Orthorhombic ScRuGa from first principles

ScRuGa was built from MgRuGa (Cmcm) by replacing Mg by Sc.

We optimised the atoms and lattice with plane-wave r2SCAN, keeping the symmetry. For comparison we relaxed it with the hybrid HSE06.

Computing times, on virtual CPUs of a shared AMD EPYC server
Method | k-points | One run
r2SCAN | 9×9×8 | 75 s on 1 CPU
r2SCAN+SOC | 9×9×8 | 93 s on 2 CPUs
HSEsol | 7×7×7 | 47 s on 4 CPUs
HSE06 | 7×7×7 | 54 s on 4 CPUs
One run is the wall time to compute the 6-atom cell from scratch, at fixed geometry with those k-points, plus any analysis of its bands, orbitals and charges, which differs between methods.

The plasma energy is the unscreened one, from the bands' slopes on the Fermi surface, which was sampled on a fine grid of its own, and not on the k-mesh. It is not the plasmon's energy, which is shifted by transitions between bands. Among metals that have been measured, Drude fits to optical data mostly come within 10% of such values for simple and noble metals. They are up to about 40% lower for transition metals and their compounds, and lower still for strongly correlated ones. The mean over directions is a root mean square. The product ρλ of resistivity and mean free path follows from the Fermi surface alone, which was sampled on a fine grid of its own, and not on the k-mesh. It assumes one mean free path λ for all electrons, and gives neither ρ nor λ by itself. The smaller it is, the less resistivity a thin film's or wire's surfaces add. As a guide to real films it is rough: among metals that have been measured, fits to resistivity against thickness match it for some, and are larger for most, at times tenfold. The mean over directions is a harmonic one. HSE06 tends to make a metal's bands too wide and its moments too large, so a GGA is often nearer to measurement.

{"space_group": "Cmcm (No. 63)", "abc_angstrom": [4.326, 10.459, 4.436], "angles": [90, 90, 90], "sites": [["Sc", "4c", 0, 0.1028, 0.75], ["Ga", "4c", 0, 0.6153, 0.25], ["Ru", "4c", 0, 0.2424, 0.25]]}

Formation energy (eV/atom): r2SCAN gives −0.614, HSE06 gives −0.726
Volume per atom (Å³): r2SCAN gives 16.73, HSE06 gives 16.69
Drude plasma energy (mean over directions), in eV: r2SCAN gives 2.13
Resistivity times mean free path, ρλ (mean over directions), in 10⁻¹⁶ Ω m²: r2SCAN gives 44.2

It has no band gap in r2SCAN, and the states at the Fermi level are mainly Sc d and Ru d. It has none in HSEsol or HSE06 either.

A sample of this composition has been made, with a cell that fits P63/mmc (Heletta et al., 2019).

At 0 K, r2SCAN finds no imaginary vibration in a supercell of 162 atoms.